Orthorhombic Ta2W6NbMo from first principles

Ta2W6NbMo was built from TaW3Mo (Fmm2; itself made from W by substitution) by replacing 50% of the Mo by Nb in an ordered pattern.

Structure relaxed by r2SCAN in a DFT program. Relaxed separately: the hybrid HSE06 and the machine-learned potential PET-MAD-S 1.6.

Computing times, on virtual CPUs of a shared AMD EPYC server
Method | k-points | One run
r2SCAN | 10×7×7 | 3.1 min on 1 CPU
r2SCAN+SOC | 10×7×7 | 2.1 min on 4 CPUs
HSE06 | 10×7×7 | 1.7 min on 16 CPUs
PET-MAD-S 1.6 | n/a | under 1 s on 1 CPU
One run is the wall time to compute the 10-atom cell from scratch, at fixed geometry with those k-points, plus any analysis of its bands, orbitals and charges, which differs between methods.

HSE06 tends to make a metal's bands too wide and its moments too large, so a GGA is often nearer to measurement. The density of states is a broadened average over interpolated bands, and can be 20% or more from the value at the Fermi level itself.

Formation energy (eV/atom): r2SCAN gives −0.070, HSE06 gives −0.072, PET-MAD-S 1.6 gives −0.049
Volume per atom (Å³): r2SCAN gives 16.39, HSE06 gives 16.29, PET-MAD-S 1.6 gives 16.47
Bulk modulus (GPa): r2SCAN gives 275, PET-MAD-S 1.6 gives 199
Density of states within 0.4 eV of E_F (states/eV per atom): r2SCAN gives 0.46, HSE06 gives 0.39

It has no band gap in r2SCAN. It has none in HSE06 either.

At 0 K, PBEsol in a DFT program finds no imaginary vibration at the zone centre. Its r2SCAN energy of mixing from TaW3Mo and TaW3Nb in the Fmm2 structure is −17 meV/atom.

data_Ta2W6NbMo
_symmetry_space_group_name_H-M 'Amm2'
_symmetry_Int_Tables_number 38
_cell_length_a 3.196
_cell_length_b 4.53
_cell_length_c 22.642
_cell_angle_alpha 90
_cell_angle_beta 90
_cell_angle_gamma 90
loop_
_atom_site_label
_atom_site_fract_x
_atom_site_fract_y
_atom_site_fract_z
Nb1 0.5 0 0.0993
Mo1 0 0 0.5991
Ta1 0.5 0 0.3003
Ta2 0 0 0.8004
W1 0 0 0.9988
W2 0.5 0 0.5001
W3 0 0 0.1995
W4 0.5 0 0.6981
W5 0 0 0.402
W6 0.5 0 0.9023